Relaxed structures: BaMn2P2

In BaMn2P2, one P atom in 10 was replaced by C, As or Se. All runs used one cell of 25 atoms, in which the atoms and the lattice relaxed.

C substituting for P in BaMn2P2 (I4/mmm), 1 in 10, spin-polarized, relaxed in PBEsol:
{"group": "I4", "cell": {"a": 8.38, "c": 12.424}, "sites": [["Ba", "2a", 0, 0, 0.8025], ["Ba", "8c", 0.1006, 0.6997, 0.3013], ["C", "2a", 0, 0, 0.1024], ["Mn", "4b", 0, 0.5, 0.0521], ["Mn", "8c", 0.0964, 0.1928, 0.0537], ["Mn", "8c", 0.0988, 0.1986, 0.5518], ["P", "2a", 0, 0, 0.4486], ["P", "8c", 0.1008, 0.6984, 0.955], ["P", "8c", 0.1024, 0.699, 0.6488]]}

As substituting for P in BaMn2P2 (I4/mmm), 1 in 10, spin-polarized, relaxed in PBEsol:
{"group": "I4", "cell": {"a": 8.404, "c": 12.668}, "sites": [["As", "2a", 0, 0, 0.5567], ["Ba", "2a", 0, 0, 0.1997], ["Ba", "8c", 0.1017, 0.6962, 0.7013], ["Mn", "4b", 0, 0.5, 0.4496], ["Mn", "8c", 0.0998, 0.2, 0.9495], ["Mn", "8c", 0.1013, 0.2025, 0.448], ["P", "2a", 0, 0, 0.8525], ["P", "8c", 0.0999, 0.7003, 0.0474], ["P", "8c", 0.1004, 0.6997, 0.3517]]}

Se substituting for P in BaMn2P2 (I4/mmm), 1 in 10, spin-polarized, relaxed in PBEsol:
{"group": "I4", "cell": {"a": 8.393, "c": 12.671}, "sites": [["Ba", "2a", 0, 0, 0.1988], ["Ba", "8c", 0.1027, 0.695, 0.7017], ["Mn", "4b", 0, 0.5, 0.4496], ["Mn", "8c", 0.0998, 0.1998, 0.9496], ["Mn", "8c", 0.1005, 0.2015, 0.4482], ["P", "2a", 0, 0, 0.8515], ["P", "8c", 0.1002, 0.7, 0.0473], ["P", "8c", 0.1006, 0.6995, 0.3515], ["Se", "2a", 0, 0, 0.5575]]}
